Cubic CsLiMoSe4 from first principles

This crystal was modelled from CsLiMoO4 (F-43m) by replacing O by Se.

Method
PBEsol: plane-wave DFT (VASP), gave the structure
r2SCAN0: hybrid DFT (our DFT code), at the PBEsol geometry
LDA+U: plane-wave DFT (our DFT code; an effective U of 4 eV on Mo d (orthogonalised atomic orbitals)), relaxed for itself

Computing times, on virtual CPUs of a shared Intel Xeon (Granite Rapids) server
Method | k-points | One run
PBEsol (VASP) | 5×5×5 | not given
LDA+U (our DFT code) | 5×5×5 | 26 s on 1 CPU
MS2 (GPAW) | 5×5×5 | not given
r2SCAN0 (our DFT code) | 3×3×3 | 3 min on 2 CPUs
One run is the wall time to compute the 7-atom cell from scratch, at fixed geometry with those k-points, plus any analysis of its bands, orbitals and charges, which differs between methods.

A machine-learned potential finds that this structure, once disturbed, distorts and gains at least 86 meV per atom. The r2SCAN0 k-mesh misses a band edge, which was reached by a step of 0.08 eV along the PBEsol bands.

Structure
The crystal is cubic (F-43m). Its primitive cell in POSCAR format:
CsLiMoSe4
1.0
0 5.434 5.434
5.434 0 5.434
5.434 5.434 0
Li Se Mo Cs
1 4 1 1
Direct
0.5 0.5 0.5
0.6281 0.6281 0.1158
0.6281 0.6281 0.6281
0.1158 0.6281 0.6281
0.6281 0.1158 0.6281
0.75 0.75 0.75
0.25 0.25 0.25

Properties
Band gap (eV): PBEsol gives 1.07, r2SCAN0 gives 2.55, LDA+U gives 1.00
Formation energy (eV/atom): PBEsol gives −0.556
Volume per atom (Å³): PBEsol gives 45.85, LDA+U gives 43.30
Harmonic-mean electron mass (m_e): PBEsol gives 3.286, LDA+U gives 3.540
Highest TO phonon at Γ (cm⁻¹): PBEsol gives 360, LDA+U gives 393

In PBEsol the gap is indirect; the valence edge is mainly Se p; the conduction edge is mainly Mo d and Se p. Local-orbital RPBE in the program SIESTA disagrees on the volume per atom, giving 51.47 Å³.

Stability
At 0 K, PBEsol finds it unstable, with imaginary vibration at the zone centre (down to 40i cm⁻¹).